Monoclinic W3ReSe7Te from first principles

The starting structure is that of WSe2 (P6_3/mmc), with 1/8 of the Se replaced by Te and 1/4 of the W replaced by Re in one ordered arrangement.

How was it computed?
Our DFT code relaxed the cell in r2SCAN+D3(BJ), with our DFT code's soft PAW datasets, plane waves to 500 eV, Gaussian smearing of 0.1 eV. A copy was also relaxed with rVV10 (our DFT code).

Computing times, on virtual CPUs of a shared AMD EPYC server
Method | k-points | One run
r2SCAN+D3(BJ) (our DFT code) | 5×9×2 | 2.2 min on 1 CPU
r2SCAN+D3(BJ) (VASP) | 5×9×2 | not given
rVV10 (our DFT code) | 5×9×2 | 96 s on 1 CPU
v2-sregTM (VASP) | 5×9×2 | not given
r2SCAN+SOC (our DFT code) | 5×9×2 | 3 min on 2 CPUs
HSE06+D3(BJ) (our DFT code) | 5×9×2 | 98 s on 6 CPUs
HSEsol (our DFT code) | 5×9×2 | 98 s on 6 CPUs
One run is the wall time to compute the 12-atom cell from scratch, at fixed geometry with those k-points, plus any analysis of its bands, orbitals and charges, which differs between methods.

The density of states is a broadened average over interpolated bands, and can be 20% or more from the value at the Fermi level itself.

What does the calculation predict?
Property | Method and value
Formation energy (eV/atom) | r2SCAN+D3(BJ) gives −0.425, rVV10 gives −0.284
Density of states within 0.4 eV of E_F (states/eV per atom) | r2SCAN+D3(BJ) gives 0.21, rVV10 gives 0.23

Where are the atoms?
The crystal is monoclinic (Pm). Its primitive cell in POSCAR format:
W3ReSe7Te
1.0
5.7677 0 -0.0265
0 3.3207 0
-0.0616 0 13.2307
Se Te W Re
7 1 3 1
Direct
0.3312 0.5 0.8833
0.1734 0 0.369
0.3243 0.5 0.6228
0.1691 0 0.1176
0.8323 0 0.871
0.8282 0 0.6357
0.6675 0.5 0.1205
0.6737 0.5 0.3864
0.187 0 0.7533
0.3339 0.5 0.2437
0.8417 0 0.2435
0.6376 0.5 0.753